Relaxed structures: CsBr

Hydrostatic pressure was applied to CsBr. The atoms and the lattice relaxed at each pressure.

CsBr (Pm-3m), at 1.5 GPa, relaxed in r2SCAN (VASP):
{"group": "Pm-3m", "cell": {"a": 4.214}, "sites": [["Br", "1b", 0.5, 0.5, 0.5], ["Cs", "1a", 0, 0, 0]]}

CsBr (Pm-3m), at 1.5 GPa, relaxed in LDA (GPAW):
{"group": "Pm-3m", "cell": {"a": 4.062}, "sites": [["Br", "1b", 0.5, 0.5, 0.5], ["Cs", "1a", 0, 0, 0]]}

CsBr (Pm-3m), at 1.5 GPa, relaxed in r2SCAN+D3(BJ) (VASP):
{"group": "Pm-3m", "cell": {"a": 4.183}, "sites": [["Br", "1b", 0.5, 0.5, 0.5], ["Cs", "1a", 0, 0, 0]]}

CsBr (Pm-3m), at 3 GPa, relaxed in r2SCAN (VASP):
{"group": "Pm-3m", "cell": {"a": 4.134}, "sites": [["Br", "1b", 0.5, 0.5, 0.5], ["Cs", "1a", 0, 0, 0]]}

CsBr (Pm-3m), at 3 GPa, relaxed in LDA (GPAW):
{"group": "Pm-3m", "cell": {"a": 3.999}, "sites": [["Br", "1b", 0.5, 0.5, 0.5], ["Cs", "1a", 0, 0, 0]]}

CsBr (Pm-3m), at 3 GPa, relaxed in r2SCAN+D3(BJ) (VASP):
{"group": "Pm-3m", "cell": {"a": 4.108}, "sites": [["Br", "1b", 0.5, 0.5, 0.5], ["Cs", "1a", 0, 0, 0]]}

CsBr (Pm-3m), at 6 GPa, relaxed in r2SCAN (VASP):
{"group": "Pm-3m", "cell": {"a": 4.021}, "sites": [["Br", "1b", 0.5, 0.5, 0.5], ["Cs", "1a", 0, 0, 0]]}

CsBr (Pm-3m), at 6 GPa, relaxed in LDA (GPAW):
{"group": "Pm-3m", "cell": {"a": 3.905}, "sites": [["Br", "1b", 0.5, 0.5, 0.5], ["Cs", "1a", 0, 0, 0]]}

CsBr (Pm-3m), at 6 GPa, relaxed in r2SCAN+D3(BJ) (VASP):
{"group": "Pm-3m", "cell": {"a": 4.0}, "sites": [["Br", "1b", 0.5, 0.5, 0.5], ["Cs", "1a", 0, 0, 0]]}
